Relaxed structures: W4S3Se4Te

Hydrostatic pressure was applied to W4S3Se4Te. The atoms and the lattice relaxed at each pressure.

W4S3Se4Te (P3m1), relaxed in rev-vdW-DF2 (Quantum ESPRESSO):
{"group": "P3m1", "cell": {"a": 3.278, "c": 26.011}, "sites": [["S", "1a", 0, 0, 0.564], ["S", "1a", 0, 0, 0.6826], ["S", "1c", "2/3", "1/3", 0.4473], ["Se", "1a", 0, 0, 0.0552], ["Se", "1c", "2/3", "1/3", 0.3233], ["Se", "1c", "2/3", "1/3", 0.8025], ["Se", "1c", "2/3", "1/3", 0.9321], ["Te", "1a", 0, 0, 0.1942], ["W", "1a", 0, 0, 0.3885], ["W", "1a", 0, 0, 0.8673], ["W", "1c", "2/3", "1/3", 0.1196], ["W", "1c", "2/3", "1/3", 0.6233]]}

W4S3Se4Te (P3m1), at 0.5 GPa, relaxed in r2SCAN+D3(BJ) (VASP):
{"group": "P3m1", "cell": {"a": 3.269, "c": 25.749}, "sites": [["S", "1a", 0, 0, 0.5642], ["S", "1a", 0, 0, 0.6828], ["S", "1c", "2/3", "1/3", 0.447], ["Se", "1a", 0, 0, 0.0549], ["Se", "1c", "2/3", "1/3", 0.3228], ["Se", "1c", "2/3", "1/3", 0.8026], ["Se", "1c", "2/3", "1/3", 0.9327], ["Te", "1a", 0, 0, 0.1941], ["W", "1a", 0, 0, 0.3882], ["W", "1a", 0, 0, 0.8676], ["W", "1c", "2/3", "1/3", 0.1196], ["W", "1c", "2/3", "1/3", 0.6235]]}

W4S3Se4Te (P3m1), at 0.5 GPa, relaxed in rev-vdW-DF2 (Quantum ESPRESSO):
{"group": "P3m1", "cell": {"a": 3.273, "c": 25.786}, "sites": [["S", "1a", 0, 0, 0.5635], ["S", "1a", 0, 0, 0.6831], ["S", "1c", "2/3", "1/3", 0.4479], ["Se", "1a", 0, 0, 0.0546], ["Se", "1c", "2/3", "1/3", 0.3228], ["Se", "1c", "2/3", "1/3", 0.8019], ["Se", "1c", "2/3", "1/3", 0.9327], ["Te", "1a", 0, 0, 0.1949], ["W", "1a", 0, 0, 0.3886], ["W", "1a", 0, 0, 0.8673], ["W", "1c", "2/3", "1/3", 0.1196], ["W", "1c", "2/3", "1/3", 0.6233]]}

W4S3Se4Te (P3m1), at 1 GPa, relaxed in r2SCAN+D3(BJ) (VASP):
{"group": "P3m1", "cell": {"a": 3.264, "c": 25.577}, "sites": [["S", "1a", 0, 0, 0.5637], ["S", "1a", 0, 0, 0.6832], ["S", "1c", "2/3", "1/3", 0.4475], ["Se", "1a", 0, 0, 0.0544], ["Se", "1c", "2/3", "1/3", 0.3224], ["Se", "1c", "2/3", "1/3", 0.8021], ["Se", "1c", "2/3", "1/3", 0.9331], ["Te", "1a", 0, 0, 0.1946], ["W", "1a", 0, 0, 0.3883], ["W", "1a", 0, 0, 0.8676], ["W", "1c", "2/3", "1/3", 0.1195], ["W", "1c", "2/3", "1/3", 0.6235]]}

W4S3Se4Te (P3m1), at 1 GPa, relaxed in rev-vdW-DF2 (Quantum ESPRESSO):
{"group": "P3m1", "cell": {"a": 3.268, "c": 25.597}, "sites": [["S", "1a", 0, 0, 0.5631], ["S", "1a", 0, 0, 0.6836], ["S", "1c", "2/3", "1/3", 0.4484], ["Se", "1a", 0, 0, 0.054], ["Se", "1c", "2/3", "1/3", 0.3222], ["Se", "1c", "2/3", "1/3", 0.8014], ["Se", "1c", "2/3", "1/3", 0.9332], ["Te", "1a", 0, 0, 0.1954], ["W", "1a", 0, 0, 0.3886], ["W", "1a", 0, 0, 0.8673], ["W", "1c", "2/3", "1/3", 0.1195], ["W", "1c", "2/3", "1/3", 0.6233]]}

W4S3Se4Te (P3m1), at 1.5 GPa, relaxed in r2SCAN+D3(BJ) (VASP):
{"group": "P3m1", "cell": {"a": 3.259, "c": 25.425}, "sites": [["S", "1a", 0, 0, 0.5634], ["S", "1a", 0, 0, 0.6836], ["S", "1c", "2/3", "1/3", 0.4479], ["Se", "1a", 0, 0, 0.054], ["Se", "1c", "2/3", "1/3", 0.322], ["Se", "1c", "2/3", "1/3", 0.8016], ["Se", "1c", "2/3", "1/3", 0.9335], ["Te", "1a", 0, 0, 0.1951], ["W", "1a", 0, 0, 0.3884], ["W", "1a", 0, 0, 0.8675], ["W", "1c", "2/3", "1/3", 0.1195], ["W", "1c", "2/3", "1/3", 0.6234]]}

W4S3Se4Te (P3m1), at 1.5 GPa, relaxed in rev-vdW-DF2 (Quantum ESPRESSO):
{"group": "P3m1", "cell": {"a": 3.263, "c": 25.436}, "sites": [["S", "1a", 0, 0, 0.5627], ["S", "1a", 0, 0, 0.6841], ["S", "1c", "2/3", "1/3", 0.4488], ["Se", "1a", 0, 0, 0.0535], ["Se", "1c", "2/3", "1/3", 0.3218], ["Se", "1c", "2/3", "1/3", 0.8009], ["Se", "1c", "2/3", "1/3", 0.9337], ["Te", "1a", 0, 0, 0.1959], ["W", "1a", 0, 0, 0.3886], ["W", "1a", 0, 0, 0.8673], ["W", "1c", "2/3", "1/3", 0.1195], ["W", "1c", "2/3", "1/3", 0.6234]]}

W4S3Se4Te (P3m1), at 2 GPa, relaxed in r2SCAN+D3(BJ) (VASP):
{"group": "P3m1", "cell": {"a": 3.255, "c": 25.29}, "sites": [["S", "1a", 0, 0, 0.563], ["S", "1a", 0, 0, 0.6839], ["S", "1c", "2/3", "1/3", 0.4483], ["Se", "1a", 0, 0, 0.0537], ["Se", "1c", "2/3", "1/3", 0.3217], ["Se", "1c", "2/3", "1/3", 0.8012], ["Se", "1c", "2/3", "1/3", 0.9338], ["Te", "1a", 0, 0, 0.1955], ["W", "1a", 0, 0, 0.3884], ["W", "1a", 0, 0, 0.8675], ["W", "1c", "2/3", "1/3", 0.1195], ["W", "1c", "2/3", "1/3", 0.6234]]}

W4S3Se4Te (P3m1), at 2 GPa, relaxed in rev-vdW-DF2 (Quantum ESPRESSO):
{"group": "P3m1", "cell": {"a": 3.258, "c": 25.295}, "sites": [["S", "1a", 0, 0, 0.5623], ["S", "1a", 0, 0, 0.6844], ["S", "1c", "2/3", "1/3", 0.4492], ["Se", "1a", 0, 0, 0.0532], ["Se", "1c", "2/3", "1/3", 0.3215], ["Se", "1c", "2/3", "1/3", 0.8005], ["Se", "1c", "2/3", "1/3", 0.934], ["Te", "1a", 0, 0, 0.1963], ["W", "1a", 0, 0, 0.3886], ["W", "1a", 0, 0, 0.8672], ["W", "1c", "2/3", "1/3", 0.1195], ["W", "1c", "2/3", "1/3", 0.6233]]}
